Relaxed structures: Se

Hydrostatic pressure was applied to Se. The atoms and the lattice relaxed at each pressure.

Se (P3221), relaxed in PBE+D3 (GPAW):
{"group": "P3_221", "cell": {"a": 4.159, "c": 5.124}, "sites": [["Se", "3a", 0, 0.7599, "1/3"]]}

Se (P3221), at 2 GPa, relaxed in r2SCAN+D3(BJ) (VASP):
{"group": "P3_221", "cell": {"a": 4.085, "c": 5.069}, "sites": [["Se", "3a", 0, 0.7595, "1/3"]]}

Se (P3221), at 2 GPa, relaxed in PBE+D3 (GPAW):
{"group": "P3_221", "cell": {"a": 3.988, "c": 5.134}, "sites": [["Se", "3a", 0, 0.7466, "1/3"]]}

Se (P3221), at 2 GPa, relaxed in LDA (SIESTA) (doubtful: it relaxed to a cell whose proportions differ from the given one's by over 8%):
{"group": "P3_221", "cell": {"a": 3.819, "c": 5.235}, "sites": [["Se", "3a", 0, 0.7229, "1/3"]]}

Se (P3221), at 4 GPa, relaxed in r2SCAN+D3(BJ) (VASP):
{"group": "P3_221", "cell": {"a": 3.953, "c": 5.095}, "sites": [["Se", "3a", 0, 0.7508, "1/3"]]}

Se (P3221), at 4 GPa, relaxed in PBE+D3 (GPAW):
{"group": "P3_221", "cell": {"a": 3.891, "c": 5.133}, "sites": [["Se", "3a", 0, 0.7383, "1/3"]]}

Se (P3221), at 4 GPa, relaxed in LDA (SIESTA):
{"group": "P3_221", "cell": {"a": 3.769, "c": 5.23}, "sites": [["Se", "3a", 0, 0.7189, "1/3"]]}

Se (P3221), at 6 GPa, relaxed in r2SCAN+D3(BJ) (VASP):
{"group": "P3_221", "cell": {"a": 3.861, "c": 5.109}, "sites": [["Se", "3a", 0, 0.7442, "1/3"]]}

Se (P3221), at 6 GPa, relaxed in PBE+D3 (GPAW):
{"group": "P3_221", "cell": {"a": 3.82, "c": 5.131}, "sites": [["Se", "3a", 0, 0.732, "1/3"]]}

Se (P3221), at 6 GPa, relaxed in LDA (SIESTA):
{"group": "P3_221", "cell": {"a": 3.725, "c": 5.225}, "sites": [["Se", "3a", 0, 0.7155, "1/3"]]}
